Trigonal In2Ga3Al3As8 from first principles

The starting structure is that of GaAs (F-43m), with 1/4 of the Ga replaced by In and 3/8 of the Ga replaced by Al in one ordered arrangement.

Method
We optimised the atoms and lattice with plane-wave r2SCAN in VASP, keeping the symmetry. For comparison we relaxed it with PBEsol (VASP) and the machine-learned potential MACE-MPA-0.

Computing times, on virtual CPUs of a shared Intel Xeon server
Method | k-points | One run
r2SCAN (VASP) | 7×7×7 | 3.6 min on 16 CPUs
PBEsol (VASP) | 7×7×7 | 2.9 min on 8 CPUs
r2SCAN-L (VASP) | 7×7×7 | 25 min on 6 CPUs
LAK (VASP) | 7×7×7 | 32 min on 6 CPUs
HSE06 (VASP) | 3×3×3 | 16 min on 16 CPUs
MACE-MPA-0 | n/a | under 1 s on 1 CPU
One run is the wall time to compute the 16-atom cell from scratch, at fixed geometry with those k-points, plus any analysis of its bands, orbitals and charges, which differs between methods. Semilocal runs correct the energies, forces and stresses of HSE06 (VASP) for a coarse k-mesh, and a single run's time leaves them out.

Structure
The crystal is trigonal (R3m). Its primitive cell in fractional coordinates:
a, b, c = 4.086, 4.086, 26.861 Å; α, β, γ = 90°, 94.36°, 120°
Al 0.0011 0.0006 0.0017
Al 0.2438 0.1219 0.3656
Al 0.5059 0.253 0.7589
Ga 0.7489 0.3744 0.1233
Ga 0.4964 0.7482 0.2446
Ga 0.2538 0.6269 0.8807
As 0.0624 0.0312 0.0935
As 0.81 0.405 0.215
As 0.5578 0.7789 0.3367
As 0.3046 0.1523 0.4569
As 0.062 0.531 0.593
As 0.82 0.91 0.73
As 0.5672 0.2836 0.8508
As 0.3151 0.6576 0.9727
In 0.9968 0.4984 0.4952
In 0.7542 0.8771 0.6313

Al has 4 As at 2.44 to 2.48 Å; In has 4 As at 2.57 to 2.64 Å; Ga has 4 As at 2.45 to 2.49 Å.

Stability
At 0 K, MACE-MPA-0 finds no imaginary vibration in a supercell of 64 atoms.

Properties
Formation energy (eV/atom): r2SCAN gives −0.483, PBEsol gives −0.308, MACE-MPA-0 gives −0.353
Bulk modulus (GPa): MACE-MPA-0 gives 64